Relaxed structures: PtSi

A uniaxial stress strained PtSi along [100]. Positive strain is tensile. The atoms and the rest of the lattice relaxed, so that the only stress is the imposed one.

PtSi (Pnma), +1% uniaxial strain along [100], relaxed in PBE (VASP):
{"group": "Pnma", "cell": {"a": 5.717, "b": 3.608, "c": 5.986}, "sites": [["Pt", "4c", 0.0065, 0.75, 0.1942], ["Si", "4c", 0.1786, 0.25, 0.4182]]}

PtSi (Pnma), +2% uniaxial strain along [100], relaxed in PBE (VASP):
{"group": "Pnma", "cell": {"a": 5.773, "b": 3.593, "c": 5.974}, "sites": [["Pt", "4c", 0.0075, 0.75, 0.1945], ["Si", "4c", 0.1787, 0.25, 0.4191]]}

PtSi (Pnma), +3% uniaxial strain along [100], relaxed in PBE (VASP):
{"group": "Pnma", "cell": {"a": 5.83, "b": 3.578, "c": 5.963}, "sites": [["Pt", "4c", 0.0087, 0.75, 0.1947], ["Si", "4c", 0.1787, 0.25, 0.42]]}

PtSi (Pnma), +3% uniaxial strain along [100], other dimensions held, relaxed in PBE (VASP):
{"group": "Pnma", "cell": {"a": 5.83, "b": 3.624, "c": 5.996}, "sites": [["Pt", "4c", 0.0114, 0.75, 0.1952], ["Si", "4c", 0.1789, 0.25, 0.4189]]}
